Relaxed structures: MnGaGe

One point defect at a time was put into MnGaGe: Ga vacancy; Ge vacancy; Mn interstitial. The perfect cell has 30 atoms. Its lattice was held, and the atoms relaxed.

A neutral Ga vacancy in MnGaGe (I4/mmm), 30-atom cell, spin-polarized, relaxed in r2SCAN:
{"group": "I4", "cell": {"a": 8.961, "c": 11.781}, "sites": [["Ga", "2a", 0, 0, 0.4579], ["Ga", "8c", 0.0953, 0.304, 0.2479], ["Ga", "8c", 0.0979, 0.2948, 0.951], ["Ge", "2a", 0, 0, 0.2456], ["Ge", "2a", 0, 0, 0.9573], ["Ge", "8c", 0.0982, 0.2931, 0.7402], ["Ge", "8c", 0.1015, 0.3004, 0.4578], ["Mn", "4b", 0, 0.5, 0.097], ["Mn", "8c", 0.1001, 0.7993, 0.6006], ["Mn", "8c", 0.1003, 0.802, 0.1026]]}

A neutral Ga vacancy in MnGaGe (I4/mmm), 30-atom cell, spin-polarized, relaxed in PBEsol:
{"group": "I4", "cell": {"a": 8.68, "c": 11.477}, "sites": [["Ga", "2a", 0, 0, 0.459], ["Ga", "8c", 0.0943, 0.3049, 0.2454], ["Ga", "8c", 0.0985, 0.2956, 0.9544], ["Ge", "2a", 0, 0, 0.2426], ["Ge", "2a", 0, 0, 0.9532], ["Ge", "8c", 0.0953, 0.28, 0.74], ["Ge", "8c", 0.1002, 0.3015, 0.4594], ["Mn", "4b", 0, 0.5, 0.0995], ["Mn", "8c", 0.1003, 0.7976, 0.5981], ["Mn", "8c", 0.101, 0.7997, 0.1031]]}

A neutral Ge vacancy in MnGaGe (I4/mmm), 30-atom cell, spin-polarized, relaxed in r2SCAN:
{"group": "I4", "cell": {"a": 8.961, "c": 11.781}, "sites": [["Ga", "2a", 0, 0, 0.4501], ["Ga", "2a", 0, 0, 0.7448], ["Ga", "8c", 0.096, 0.2865, 0.9549], ["Ga", "8c", 0.1009, 0.3015, 0.2475], ["Ge", "2a", 0, 0, 0.2365], ["Ge", "8c", 0.0961, 0.304, 0.4572], ["Ge", "8c", 0.0973, 0.2944, 0.7441], ["Mn", "4b", 0, 0.5, 0.1019], ["Mn", "8c", 0.1009, 0.8001, 0.5967], ["Mn", "8c", 0.1009, 0.7992, 0.1008]]}

A neutral Ge vacancy in MnGaGe (I4/mmm), 30-atom cell, spin-polarized, relaxed in PBEsol:
{"group": "I4", "cell": {"a": 8.68, "c": 11.477}, "sites": [["Ga", "2a", 0, 0, 0.4522], ["Ga", "2a", 0, 0, 0.7378], ["Ga", "8c", 0.0923, 0.2708, 0.9551], ["Ga", "8c", 0.1, 0.3009, 0.2461], ["Ge", "2a", 0, 0, 0.2358], ["Ge", "8c", 0.095, 0.3046, 0.4596], ["Ge", "8c", 0.0986, 0.2971, 0.742], ["Mn", "4b", 0, 0.5, 0.1003], ["Mn", "8c", 0.1012, 0.7965, 0.1036], ["Mn", "8c", 0.1016, 0.7976, 0.5969]]}

A neutral Mn interstitial in MnGaGe (I4/mmm), 30-atom cell, spin-polarized, relaxed in r2SCAN:
{"group": "I-4", "cell": {"a": 8.961, "c": 11.781}, "sites": [["Ga", "4f", 0, 0.5, 0.6021], ["Ga", "8g", 0.0972, 0.802, 0.1042], ["Ga", "8g", 0.1111, 0.7854, 0.3919], ["Ge", "4f", 0, 0.5, 0.1069], ["Ge", "8g", 0.0976, 0.8019, 0.8923], ["Ge", "8g", 0.1071, 0.7895, 0.6105], ["Mn", "2b", 0, 0, 0.5], ["Mn", "4e", 0, 0, 0.258], ["Mn", "8g", 0.0972, 0.3001, 0.251], ["Mn", "8g", 0.0989, 0.3022, 0.7506]]}

A neutral Mn interstitial in MnGaGe (I4/mmm), 30-atom cell, spin-polarized, relaxed in PBEsol:
{"group": "I-4", "cell": {"a": 8.68, "c": 11.477}, "sites": [["Ga", "4f", 0, 0.5, 0.601], ["Ga", "8g", 0.1025, 0.7991, 0.1055], ["Ga", "8g", 0.105, 0.7944, 0.3868], ["Ge", "4f", 0, 0.5, 0.1104], ["Ge", "8g", 0.1001, 0.7998, 0.6168], ["Ge", "8g", 0.1007, 0.8003, 0.8906], ["Mn", "2b", 0, 0, 0.5], ["Mn", "4e", 0, 0, 0.2479], ["Mn", "8g", 0.0983, 0.3078, 0.7544], ["Mn", "8g", 0.0993, 0.3025, 0.2465]]}
